Relaxed structures: PtPdSi

Films of PtPdSi with (10-10) faces were cut to different thicknesses. Each has the bulk's composition, and bare surfaces. Indices refer to the conventional cell of the ordered crystal (P-62m). The in-plane lattice was held at the bulk's, and all atoms relaxed.

The (10-10) surface of PtPdSi (P-62m), 5.6 Å film, relaxed in PBE:
9
Lattice="3.6622 0 0 0 6.4608 0 0 0 17.4039" pbc="T T F"
Pd 1.831 1.601 6.621
Si 0 0.047 6.883
Pt 0 4.182 7.21
Pt 0 1.716 8.702
Si 1.831 3.375 8.702
Pd 1.831 5.863 8.702
Pt 0 4.182 10.194
Si 0 0.047 10.52
Pd 1.831 1.601 10.783

The (10-10) surface of PtPdSi (P-62m), 11.2 Å film, relaxed in PBE:
18
Lattice="3.6622 0 0 0 6.4608 0 0 0 22.9991" pbc="T T F"
Pd 1.831 1.568 6.654
Si 0 6.426 6.902
Pt 0 4.054 7.196
Si 1.831 3.261 8.589
Pd 1.831 5.807 8.563
Pt 0 1.556 8.815
Pt 0 4.197 10.156
Si 0 0.067 10.634
Pd 1.831 2.136 10.966
Pd 1.831 5.367 12.033
Si 0 3.298 12.365
Pt 0 0.967 12.843
Pt 0 4.787 14.184
Si 1.831 0.031 14.41
Pd 1.831 2.576 14.436
Pt 0 0.824 15.803
Si 0 3.196 16.097
Pd 1.831 4.798 16.345

The (10-10) surface of PtPdSi (P-62m), 16.8 Å film, relaxed in PBE:
27
Lattice="3.6622 0 0 0 6.4608 0 0 0 28.5942" pbc="T T F"
Pd 1.831 1.514 6.654
Si 0 6.385 6.913
Pt 0 4.024 7.209
Si 1.831 3.228 8.603
Pd 1.831 5.768 8.605
Pt 0 1.534 8.799
Pt 0 4.163 10.185
Si 0 0.036 10.611
Pd 1.831 2.095 10.95
Pd 1.831 5.272 12.081
Si 0 3.299 12.421
Pt 0 0.932 12.814
Si 1.831 0.068 14.297
Pd 1.831 2.624 14.297
Pt 0 4.8 14.297
Pt 0 0.932 15.78
Si 0 3.299 16.173
Pd 1.831 5.272 16.513
Pd 1.831 2.095 17.645
Si 0 0.036 17.984
Pt 0 4.163 18.409
Pt 0 1.534 19.795
Si 1.831 3.228 19.991
Pd 1.831 5.768 19.989
Pt 0 4.024 21.385
Si 0 6.385 21.681
Pd 1.831 1.514 21.94

The (10-10) surface of PtPdSi (P-62m), 22.4 Å film, relaxed in PBE:
36
Lattice="3.6622 0 0 0 6.4608 0 0 0 34.1894" pbc="T T F"
Pd 1.831 1.505 6.653
Si 0 6.373 6.91
Pt 0 4.008 7.202
Si 1.831 3.215 8.598
Pd 1.831 5.756 8.59
Pt 0 1.518 8.802
Pt 0 4.152 10.174
Si 0 0.027 10.62
Pd 1.831 2.085 10.953
Pd 1.831 5.281 12.06
Si 0 3.28 12.407
Pt 0 0.925 12.83
Si 1.831 0.047 14.311
Pt 0 4.782 14.259
Pd 1.831 2.596 14.354
Pt 0 0.894 15.808
Si 0 3.273 16.146
Pd 1.831 5.2 16.474
Pd 1.831 1.97 17.715
Si 0 0.043 18.043
Pt 0 4.125 18.381
Pd 1.831 5.826 19.835
Pt 0 1.551 19.931
Si 1.831 3.277 19.879
Pt 0 4.156 21.36
Si 0 0.05 21.782
Pd 1.831 2.05 22.129
Pd 1.831 5.316 23.236
Si 0 3.257 23.569
Pt 0 0.922 24.015
Pt 0 4.748 25.388
Pd 1.831 2.526 25.599
Si 1.831 6.445 25.591
Pt 0 0.778 26.987
Si 0 3.143 27.279
Pd 1.831 4.735 27.537
